Relaxed structures: AuCu3

In AuCu3, every Au atom was replaced by Pd or Pt. Each began in the structure of AuCu3, and the atoms and the lattice relaxed within its symmetry.

AuCu3 (Pm-3m), relaxed in MS2 (GPAW):
{"group": "Pm-3m", "cell": {"a": 3.716}, "sites": [["Au", "1a", 0, 0, 0], ["Cu", "3c", 0, 0.5, 0.5]]}

PdCu3 (Pm-3m), relaxed in MS2 (GPAW):
{"group": "Pm-3m", "cell": {"a": 3.655}, "sites": [["Cu", "3c", 0, 0.5, 0.5], ["Pd", "1a", 0, 0, 0]]}

PtCu3 (Pm-3m), relaxed in MS2 (GPAW):
{"group": "Pm-3m", "cell": {"a": 3.663}, "sites": [["Cu", "3c", 0, 0.5, 0.5], ["Pt", "1a", 0, 0, 0]]}

PdCu3 (Pm-3m), held on the lattice of AuCu3, relaxed in PBEsol (VASP):
{"group": "Pm-3m", "cell": {"a": 3.715}, "sites": [["Cu", "3c", 0, 0.5, 0.5], ["Pd", "1a", 0, 0, 0]]}

PdCu3 (Pm-3m), held on the lattice of AuCu3, relaxed in PBE (Quantum ESPRESSO):
{"group": "Pm-3m", "cell": {"a": 3.774}, "sites": [["Cu", "3c", 0, 0.5, 0.5], ["Pd", "1a", 0, 0, 0]]}

PdCu3 (Pm-3m), held on the lattice of AuCu3, relaxed in MS2 (GPAW):
{"group": "Pm-3m", "cell": {"a": 3.716}, "sites": [["Cu", "3c", 0, 0.5, 0.5], ["Pd", "1a", 0, 0, 0]]}
